Computed properties of Mo2IrNi (P4/mmm)

Mo2IrNi was built from Mo2RuNi (P4/mmm) by replacing Ru by Ir.

We optimised the atoms and lattice with plane-wave r2SCAN in our DFT code, keeping the symmetry. For comparison we relaxed it with PBEsol (our DFT code).

Computing times, on virtual CPUs of a shared AMD EPYC server
Method | k-points | One run
r2SCAN (our DFT code) | 9×9×9 | 21 s on 1 CPU
PBEsol (our DFT code) | 9×9×9 | 16 s on 1 CPU
rMS-RPBEl (VASP) | 9×9×9 | not given
r2SCAN+rVV10 (our DFT code) | 9×9×9 | 11 s on 1 CPU
HSE06 (our DFT code) | 7×7×7 | 41 s on 2 CPUs
RPA@r2SCAN (VASP) | n/a | not given
One run is the wall time to compute the 4-atom cell from scratch, at fixed geometry with those k-points, plus any analysis of its bands, orbitals and charges, which differs between methods. The RPA's time for a cell covers about twenty starts of its program, on the primitive cell and several k-meshes, which count as one run.

The properties listed below are for a state with no moment on Ni. The plasma energy is the unscreened one, from the bands' slopes on the Fermi surface, which was sampled on a fine grid of its own, and not on the k-mesh. It is not the plasmon's energy, which is shifted by transitions between bands. Among metals that have been measured, Drude fits to optical data mostly come within 10% of such values for simple and noble metals. They are up to about 40% lower for transition metals and their compounds, and lower still for strongly correlated ones. The mean over directions is a root mean square. Spin-orbit coupling can matter with Ir: in tests on metals with 5d elements, it lowered the plasma energy by 5% typically and 17% at most. The resistivity is only the part that phonons cause in a perfect, ordered crystal, by the Boltzmann equation with harmonic phonons and no thermal expansion. In tests, half of 74 compounds measured 1.1 to 2 times r2SCAN's value, or 1.2 to 2.1 times PBEsol's, in part from their defects. A quarter measured more, carbides often several times as much, and a few about a third less than was computed. Spin-orbit coupling is left out, and can matter with Ir: in tests with Ta, W, Re, Ir and Pt, leaving it out put the resistivity 4 to 36% low. The mean over directions is the inverse of the mean conductivity, and is near a polycrystal's value.

data_Mo2IrNi
_symmetry_space_group_name_H-M 'P4/mmm'
_symmetry_Int_Tables_number 123
_cell_length_a 3.764
_cell_length_b 3.764
_cell_length_c 3.915
_cell_angle_alpha 90
_cell_angle_beta 90
_cell_angle_gamma 90
loop_
_atom_site_label
_atom_site_fract_x
_atom_site_fract_y
_atom_site_fract_z
Ni1 0 0 0
Mo1 0 0.5 0.5
Ir1 0.5 0.5 0

At 0 K, r2SCAN finds no imaginary vibration in a supercell of 256 atoms. The RPA's numerical error is about 5 meV per atom in a crystal with a clear gap and 15 in one without, or at times three times that, so it doesn't resolve smaller differences. Its formation energies count from magnetic elements whose own energies can be 0.1 to 0.2 eV per atom off. In RPA@r2SCAN (VASP), at the r2SCAN geometry, this crystal's formation energy from the elements is −0.134 eV/atom.

Method | Formation energy (eV/atom) | Volume per atom (Å³) | Resistivity from phonons at 300 K (mean over directions), in μΩ cm | Drude plasma energy (mean over directions), in eV
r2SCAN | −0.143 | 13.87 | 13.4 | 6.12
PBEsol | −0.162 | 13.67 | 13.1 | 6.11

It has no band gap in r2SCAN, and the states at the Fermi level are mainly Mo d, Ni d and Ir d. It has none in HSE06 either.